Relaxed structures: TaPd5Al4

Films of TaPd5Al4 with (101) faces were cut to different thicknesses. Each has the bulk's composition, and bare surfaces. Indices refer to the conventional cell of the ordered crystal (P4/mmm). On the cubic axes of the simpler crystal in which Al and Ta aren't told apart, (101) is of the type {510}. The in-plane lattice was held at the bulk's, and all atoms relaxed.

The (101) surface of TaPd5Al4 (P4/mmm), 5.8 Å film, relaxed in r2SCAN:
20
Lattice="16.7892 0 0 0 2.9687 0 0 0 18.2571" pbc="T T F"
Al 9.279 0 6.345
Al 12.775 0 6.745
Pd 1.888 1.484 6.988
Pd 4.711 1.484 7.561
Pd 7.694 1.484 7.617
Pd 10.908 1.484 7.644
Ta 16.654 0 7.99
Pd 14.295 1.484 8.088
Al 2.959 0 8.713
Al 6.075 0 9.044
Al 9.147 0 9.213
Al 12.263 0 9.544
Pd 0.927 1.484 10.169
Ta 15.358 0 10.268
Pd 4.314 1.484 10.613
Pd 7.528 1.484 10.641
Pd 10.511 1.484 10.696
Pd 13.334 1.484 11.269
Al 2.447 0 11.512
Al 5.943 0 11.912

The (101) surface of TaPd5Al4 (P4/mmm), 5.8 Å film, relaxed in PBEsol:
20
Lattice="16.7556 0 0 0 2.9556 0 0 0 18.2571" pbc="T T F"
Al 9.245 0 6.335
Al 12.747 0 6.762
Pd 1.899 1.478 7.005
Pd 4.71 1.478 7.564
Pd 7.668 1.478 7.619
Pd 10.863 1.478 7.657
Ta 16.651 0 8.002
Pd 14.302 1.478 8.09
Al 2.971 0 8.718
Al 6.069 0 9.045
Al 9.122 0 9.212
Al 12.221 0 9.539
Pd 0.889 1.478 10.167
Ta 15.296 0 10.255
Pd 4.328 1.478 10.601
Pd 7.524 1.478 10.638
Pd 10.482 1.478 10.694
Pd 13.293 1.478 11.252
Al 2.445 0 11.495
Al 5.947 0 11.922

The (101) surface of TaPd5Al4 (P4/mmm), 8.7 Å film, relaxed in r2SCAN:
30
Lattice="16.7892 0 0 0 2.9687 0 0 0 21.1664" pbc="T T F"
Al 9.36 0 6.367
Pd 1.672 1.484 6.799
Al 12.945 0 6.936
Pd 4.645 1.484 7.304
Pd 7.695 1.484 7.56
Pd 10.985 1.484 7.71
Ta 16.575 0 8.027
Al 2.935 0 8.431
Pd 14.266 1.484 8.496
Al 5.977 0 8.845
Al 9.078 0 9.194
Al 12.164 0 9.595
Pd 1.304 1.484 9.897
Pd 4.282 1.484 10.303
Ta 15.744 0 10.583
Pd 7.35 1.484 10.583
Pd 10.418 1.484 10.863
Pd 13.395 1.484 11.269
Al 2.536 0 11.571
Al 5.622 0 11.972
Al 8.723 0 12.321
Al 11.765 0 12.736
Pd 0.434 1.484 12.67
Ta 14.914 0 13.139
Pd 3.715 1.484 13.456
Pd 7.005 1.484 13.607
Pd 10.054 1.484 13.862
Al 1.755 0 14.23
Pd 13.027 1.484 14.368
Al 5.34 0 14.8

The (101) surface of TaPd5Al4 (P4/mmm), 8.7 Å film, relaxed in PBEsol:
30
Lattice="16.7556 0 0 0 2.9556 0 0 0 21.1664" pbc="T T F"
Al 9.346 0 6.381
Pd 1.671 1.478 6.814
Al 12.932 0 6.936
Pd 4.636 1.478 7.309
Pd 7.678 1.478 7.581
Pd 10.968 1.478 7.74
Ta 16.543 0 8.034
Al 2.931 0 8.427
Pd 14.251 1.478 8.523
Al 5.96 0 8.847
Al 9.067 0 9.206
Al 12.162 0 9.601
Pd 1.291 1.478 9.884
Pd 4.258 1.478 10.301
Ta 15.713 0 10.583
Pd 7.335 1.478 10.583
Pd 10.413 1.478 10.865
Pd 13.38 1.478 11.283
Al 2.509 0 11.566
Al 5.604 0 11.961
Al 8.71 0 12.319
Pd 0.42 1.478 12.643
Al 11.739 0 12.739
Ta 14.883 0 13.133
Pd 3.702 1.478 13.427
Pd 6.993 1.478 13.586
Pd 10.034 1.478 13.858
Al 1.738 0 14.231
Pd 13 1.478 14.352
Al 5.324 0 14.785

The (101) surface of TaPd5Al4 (P4/mmm), 11.6 Å film, relaxed in r2SCAN:
40
Lattice="16.7892 0 0 0 2.9687 0 0 0 24.0756" pbc="T T F"
Al 9.472 0 6.386
Pd 1.572 1.484 6.735
Al 12.986 0 7.057
Pd 4.631 1.484 7.158
Pd 7.749 1.484 7.503
Pd 11.034 1.484 7.818
Ta 16.493 0 8.025
Al 2.925 0 8.28
Al 5.963 0 8.695
Pd 14.233 1.484 8.684
Al 9.081 0 9.178
Al 12.215 0 9.748
Pd 1.289 1.484 9.757
Pd 4.242 1.484 10.144
Pd 7.274 1.484 10.486
Ta 15.812 0 10.691
Pd 10.363 1.484 10.912
Al 2.51 0 11.439
Pd 13.491 1.484 11.475
Al 5.58 0 11.843
Al 8.597 0 12.232
Al 11.667 0 12.636
Pd 0.686 1.484 12.601
Pd 3.814 1.484 13.164
Ta 15.154 0 13.385
Pd 6.904 1.484 13.59
Pd 9.935 1.484 13.931
Al 1.962 0 14.328
Pd 12.888 1.484 14.318
Al 5.097 0 14.898
Al 8.214 0 15.381
Pd 16.733 1.484 15.392
Al 11.253 0 15.795
Ta 14.473 0 16.051
Pd 3.144 1.484 16.258
Pd 6.429 1.484 16.572
Pd 9.547 1.484 16.918
Al 1.192 0 17.018
Pd 12.606 1.484 17.34
Al 4.706 0 17.69

The (101) surface of TaPd5Al4 (P4/mmm), 11.6 Å film, relaxed in PBEsol:
40
Lattice="16.7556 0 0 0 2.9556 0 0 0 24.0756" pbc="T T F"
Al 9.467 0 6.405
Pd 1.564 1.478 6.754
Al 12.978 0 7.063
Pd 4.614 1.478 7.174
Pd 7.733 1.478 7.521
Pd 11.024 1.478 7.857
Ta 16.462 0 8.032
Al 2.912 0 8.288
Al 5.953 0 8.698
Pd 14.221 1.478 8.718
Al 9.064 0 9.191
Al 12.211 0 9.763
Pd 1.274 1.478 9.76
Pd 4.229 1.478 10.146
Pd 7.254 1.478 10.495
Ta 15.78 0 10.697
Pd 10.35 1.478 10.917
Al 2.498 0 11.435
Pd 13.481 1.478 11.493
Al 5.563 0 11.844
Al 8.586 0 12.232
Al 11.65 0 12.641
Pd 0.668 1.478 12.583
Pd 3.799 1.478 13.158
Ta 15.124 0 13.379
Pd 6.895 1.478 13.581
Pd 9.92 1.478 13.929
Al 1.938 0 14.313
Pd 12.875 1.478 14.315
Al 5.084 0 14.884
Al 8.196 0 15.378
Pd 16.683 1.478 15.357
Al 11.237 0 15.788
Ta 14.442 0 16.043
Pd 3.125 1.478 16.218
Pd 6.416 1.478 16.554
Pd 9.535 1.478 16.902
Al 1.171 0 17.013
Pd 12.584 1.478 17.322
Al 4.682 0 17.671
